Relaxed structures: Fe4C

The amount of O in Fe4C was varied, by putting it in place of one C atom in cells of 40 and 20 atoms. In each cell the atoms and the lattice relaxed.

O substituting for C in Fe4C (Pm-3m), 25% O, spin-polarized, relaxed in LDA (VASP) (doubtful):
{"group": "Im-3m", "cell": {"a": 7.312}, "sites": [["C", "6b", 0, 0, 0.5], ["Fe", "8c", 0.25, 0.25, 0.25], ["Fe", "12d", 0, 0.25, 0.5], ["Fe", "12e", 0, 0, 0.2514], ["O", "2a", 0, 0, 0]]}

O substituting for C in Fe4C (Pm-3m), 25% O, spin-polarized, relaxed in BLYP (SIESTA) (doubtful):
{"group": "Im-3m", "cell": {"a": 7.747}, "sites": [["C", "6b", 0, 0, 0.5], ["Fe", "8c", 0.25, 0.25, 0.25], ["Fe", "12d", 0, 0.25, 0.5], ["Fe", "12e", 0, 0, 0.2542], ["O", "2a", 0, 0, 0]]}
